Relaxed structures: RbPbCl3

In RbPbCl3, every Pb atom was replaced by Ge, Sr or Ba. Each began in the structure of RbPbCl3, and the atoms and the lattice relaxed within its symmetry.

RbGeCl3 (R-3), relaxed in PBEsol (VASP):
{"group": "R-3", "cell": {"a": 7.705, "c": 20.376}, "sites": [["Cl", "18f", 0.0176, 0.7518, 0.2598], ["Ge", "6c", 0, 0, 0.3251], ["Rb", "6c", 0, 0, 0.1297]]}

RbGeCl3 (R-3), relaxed in r2SCAN (VASP):
{"group": "R-3", "cell": {"a": 8.056, "c": 19.814}, "sites": [["Cl", "18f", 0.007, 0.7579, 0.7381], ["Ge", "6c", 0, 0, 0.3272], ["Rb", "6c", 0, 0, 0.1261]]}

RbSrCl3 (R-3), relaxed in HSE06 (VASP):
{"group": "R-3", "cell": {"a": 7.702, "c": 21.565}, "sites": [["Cl", "18f", 0.0203, 0.3934, 0.9243], ["Rb", "6c", 0, 0, 0.1404], ["Sr", "6c", 0, 0, 0.3432]]}

RbSrCl3 (R-3), relaxed in PBEsol (VASP):
{"group": "R-3", "cell": {"a": 7.609, "c": 21.109}, "sites": [["Cl", "18f", 0.0219, 0.6264, 0.9233], ["Rb", "6c", 0, 0, 0.1398], ["Sr", "6c", 0, 0, 0.3439]]}

RbSrCl3 (R-3), relaxed in r2SCAN (VASP):
{"group": "R-3", "cell": {"a": 7.686, "c": 21.285}, "sites": [["Cl", "18f", 0.0208, 0.3948, 0.9231], ["Rb", "6c", 0, 0, 0.1398], ["Sr", "6c", 0, 0, 0.3436]]}

RbBaCl3 (R-3), relaxed in PBEsol (VASP):
{"group": "R-3", "cell": {"a": 7.963, "c": 20.887}, "sites": [["Ba", "6c", 0, 0, 0.3506], ["Cl", "18f", 0.0234, 0.7241, 0.2545], ["Rb", "6c", 0, 0, 0.1398]]}

RbBaCl3 (R-3), relaxed in r2SCAN (VASP):
{"group": "R-3", "cell": {"a": 8.074, "c": 20.983}, "sites": [["Ba", "6c", 0, 0, 0.3509], ["Cl", "18f", 0.0228, 0.7233, 0.254], ["Rb", "6c", 0, 0, 0.1394]]}

RbBaCl3 (R-3), held on the lattice of RbPbCl3, relaxed in HSE06 (VASP):
{"group": "R-3", "cell": {"a": 7.762, "c": 21.423}, "sites": [["Ba", "6c", 0, 0, 0.3499], ["Cl", "18f", 0.0189, 0.3, 0.2539], ["Rb", "6c", 0, 0, 0.1426]]}

RbBaCl3 (R-3), held on the lattice of RbPbCl3, relaxed in PBEsol (VASP):
{"group": "R-3", "cell": {"a": 7.64, "c": 21.046}, "sites": [["Ba", "6c", 0, 0, 0.3511], ["Cl", "18f", 0.0182, 0.2966, 0.2532], ["Rb", "6c", 0, 0, 0.1418]]}

RbBaCl3 (R-3), held on the lattice of RbPbCl3, relaxed in r2SCAN (VASP):
{"group": "R-3", "cell": {"a": 7.728, "c": 21.154}, "sites": [["Ba", "6c", 0, 0, 0.3512], ["Cl", "18f", 0.0178, 0.2976, 0.2528], ["Rb", "6c", 0, 0, 0.1417]]}
